Orthorhombic V5Ge from first principles

V5Ge was modelled from Nb5Ge (Cmmm) by replacing Nb by V.

Method
The geometry is from r2SCAN (our DFT code, 500 eV cutoff) under symmetry constraints. Values from PBEsol (our DFT code) follow a separate relaxation.

Computing times, on virtual CPUs of a shared AMD EPYC server
Method | k-points | One run
r2SCAN (our DFT code) | 9×9×11 | 36 s on 1 CPU
PBEsol (our DFT code) | 9×9×11 | 37 s on 1 CPU
SCAN+rVV10 (VASP) | 9×9×11 | not given
TPSS (VASP) | 9×9×11 | not given
HSE06 (our DFT code) | 7×7×9 | 44 s on 4 CPUs
One run is the wall time to compute the 6-atom cell from scratch, at fixed geometry with those k-points, plus any analysis of its bands, orbitals and charges, which differs between methods.

The plasma energy is the unscreened one, from the bands' slopes on the Fermi surface, which was sampled on a fine grid of its own, and not on the k-mesh. It is not the plasmon's energy, which is shifted by transitions between bands. Among metals that have been measured, Drude fits to optical data mostly come within 10% of such values for simple and noble metals. They are up to about 40% lower for transition metals and their compounds, and lower still for strongly correlated ones. The mean over directions is a root mean square. The resistivity is only the part that phonons cause in a perfect, ordered crystal, by the Boltzmann equation with harmonic phonons and no thermal expansion. In tests, half of 74 compounds measured 1.1 to 2 times r2SCAN's value, or 1.2 to 2.1 times PBEsol's, in part from their defects. A quarter measured more, carbides often several times as much, and a few about a third less than was computed. With a mean free path under about 3 nm a real metal's resistivity begins to saturate. That is left out, and may be why PBEsol puts titanium's and vanadium's about 25% high. Vanadium's is 60% high in r2SCAN, which makes its coupling too strong. The mean over directions is the inverse of the mean conductivity, and is near a polycrystal's value.

Structure
The crystal is orthorhombic (Cmmm). Its primitive cell in JSON:
{"lattice_angstrom": [[2.0671, -6.1551, 0.0], [2.0671, 6.1551, 0.0], [0.0, 0.0, 3.141]], "species": ["Ge", "V", "V", "V", "V", "V"], "fractional": [[0.5, 0.5, 0.5], [0.0, 0.0, 0.0], [0.6728, 0.3272, 0.0], [0.3272, 0.6728, 0.0], [0.8391, 0.1609, 0.5], [0.1609, 0.8391, 0.5]]}

Properties
Method | Formation energy (eV/atom) | Volume per atom (Å³) | Resistivity from phonons at 300 K (mean over directions), in μΩ cm | Drude plasma energy (mean over directions), in eV
r2SCAN | −0.218 | 13.32 | 48.9 | 3.16
PBEsol | −0.209 | 13.04 | 52.0 | 3.31

It has no band gap in r2SCAN, and the states at the Fermi level are mainly V d. It has none in HSE06 either.

Stability
At 0 K, r2SCAN finds no imaginary vibration in a supercell of 216 atoms.